Relaxed structures: TaTi3Si4

One point defect at a time was put into TaTi3Si4: Ta vacancy; Si-on-Ta antisite; H interstitial. The perfect cell has 32 atoms. Its lattice was held, and the atoms relaxed.

A neutral Ta vacancy in TaTi3Si4 (Pmmm), 32-atom cell, relaxed in PBEsol (VASP):
{"group": "Fmmm", "cell": {"a": 8.632, "b": 14.221, "c": 15.115}, "sites": [["Si", "16j", 0.25, 0.25, 0.124], ["Si", "16m", 0, 0.1199, 0.3753], ["Si", "16m", 0, 0.1255, 0.1267], ["Si", "16n", 0.2453, 0, 0.3735], ["Ta", "4a", 0, 0, 0], ["Ta", "8h", 0, 0.247, 0], ["Ti", "8c", 0, 0.25, 0.25], ["Ti", "8i", 0, 0, 0.2452], ["Ti", "16k", 0.25, 0.1254, 0.25], ["Ti", "16o", 0.2382, 0.1231, 0.5]]}

A neutral Si-on-Ta antisite in TaTi3Si4 (Pmmm), 32-atom cell, relaxed in PBEsol (VASP):
{"group": "Fmmm", "cell": {"a": 8.632, "b": 14.221, "c": 15.115}, "sites": [["Si", "4b", 0, 0, 0.5], ["Si", "16j", 0.25, 0.25, 0.122], ["Si", "16m", 0, 0.1231, 0.1295], ["Si", "16m", 0, 0.1261, 0.3746], ["Si", "16n", 0.2305, 0, 0.1289], ["Ta", "4a", 0, 0, 0], ["Ta", "8h", 0, 0.2381, 0], ["Ti", "8c", 0, 0.25, 0.25], ["Ti", "8i", 0, 0, 0.2514], ["Ti", "16k", 0.25, 0.1257, 0.25], ["Ti", "16o", 0.2293, 0.1201, 0.5]]}

A neutral H interstitial in TaTi3Si4 (Pmmm), 32-atom cell, relaxed in PBEsol (VASP):
{"group": "Fmm2", "cell": {"a": 14.221, "b": 15.115, "c": 8.632}, "sites": [["H", "4a", 0, 0, 0.9832], ["Si", "8c", 0, 0.1278, 0.4048], ["Si", "8c", 0, 0.1311, 0.8609], ["Si", "16e", 0.1247, 0.1274, 0.6431], ["Si", "16e", 0.1265, 0.1238, 0.1482], ["Si", "16e", 0.2487, 0.1275, 0.8951], ["Ta", "8d", 0.1236, 0, 0.9103], ["Ta", "8d", 0.1282, 0, 0.4116], ["Ti", "4a", 0, 0, 0.1823], ["Ti", "4a", 0, 0, 0.6521], ["Ti", "8b", 0.25, 0.25, 0.1507], ["Ti", "8c", 0, 0.2444, 0.1469], ["Ti", "8d", 0.2484, 0, 0.6594], ["Ti", "16e", 0.1254, 0.2499, 0.9004]]}
